Relaxed structures: PtPd2Te3Se3

In PtPd2Te3Se3, every Pt atom was replaced by Sn or Hf. Each began in the structure of PtPd2Te3Se3, and the atoms and the lattice relaxed within its symmetry.

PtPd2Te3Se3 (P3m1), relaxed in PBEsol (VASP):
{"group": "P3m1", "cell": {"a": 3.906, "c": 14.69}, "sites": [["Pd", "1b", "1/3", "2/3", 0.0035], ["Pd", "1b", "1/3", "2/3", 0.6717], ["Pt", "1b", "1/3", "2/3", 0.3353], ["Se", "1c", "2/3", "1/3", 0.0867], ["Se", "1c", "2/3", "1/3", 0.4199], ["Se", "1c", "2/3", "1/3", 0.7564], ["Te", "1a", 0, 0, 0.2407], ["Te", "1a", 0, 0, 0.5775], ["Te", "1a", 0, 0, 0.9082]]}

SnPd2Te3Se3 (P3m1), relaxed in PBEsol (VASP) (doubtful: it relaxed to a cell whose proportions differ from the given one's by over 8%):
{"group": "P3m1", "cell": {"a": 3.963, "c": 15.317}, "sites": [["Pd", "1b", "1/3", "2/3", 0.6801], ["Pd", "1b", "1/3", "2/3", 0.9918], ["Se", "1c", "2/3", "1/3", 0.0701], ["Se", "1c", "2/3", "1/3", 0.4465], ["Se", "1c", "2/3", "1/3", 0.7585], ["Sn", "1b", "1/3", "2/3", 0.3388], ["Te", "1a", 0, 0, 0.2189], ["Te", "1a", 0, 0, 0.5912], ["Te", "1a", 0, 0, 0.9041]]}

HfPd2Te3Se3 (P3m1), relaxed in PBEsol (VASP):
{"group": "P3m1", "cell": {"a": 3.847, "c": 16.52}, "sites": [["Hf", "1b", "1/3", "2/3", 0.3342], ["Pd", "1b", "1/3", "2/3", 0.6906], ["Pd", "1b", "1/3", "2/3", 0.9893], ["Se", "1c", "2/3", "1/3", 0.064], ["Se", "1c", "2/3", "1/3", 0.4237], ["Se", "1c", "2/3", "1/3", 0.7666], ["Te", "1a", 0, 0, 0.2235], ["Te", "1a", 0, 0, 0.6038], ["Te", "1a", 0, 0, 0.9042]]}

HfPd2Te3Se3 (P3m1), held on the lattice of PtPd2Te3Se3, relaxed in r2SCAN (VASP):
{"group": "P3m1", "cell": {"a": 3.921, "c": 15.422}, "sites": [["Hf", "1b", "1/3", "2/3", 0.3381], ["Pd", "1b", "1/3", "2/3", 0.6858], ["Pd", "1b", "1/3", "2/3", 0.9896], ["Se", "1c", "2/3", "1/3", 0.0665], ["Se", "1c", "2/3", "1/3", 0.4301], ["Se", "1c", "2/3", "1/3", 0.7646], ["Te", "1a", 0, 0, 0.2245], ["Te", "1a", 0, 0, 0.5982], ["Te", "1a", 0, 0, 0.9027]]}

HfPd2Te3Se3 (P3m1), held on the lattice of PtPd2Te3Se3, relaxed in PBEsol (VASP):
{"group": "P3m1", "cell": {"a": 3.906, "c": 14.692}, "sites": [["Hf", "1b", "1/3", "2/3", 0.3395], ["Pd", "1b", "1/3", "2/3", 0.6841], ["Pd", "1b", "1/3", "2/3", 0.9908], ["Se", "1c", "2/3", "1/3", 0.069], ["Se", "1c", "2/3", "1/3", 0.4363], ["Se", "1c", "2/3", "1/3", 0.7638], ["Te", "1a", 0, 0, 0.2209], ["Te", "1a", 0, 0, 0.5944], ["Te", "1a", 0, 0, 0.9012]]}
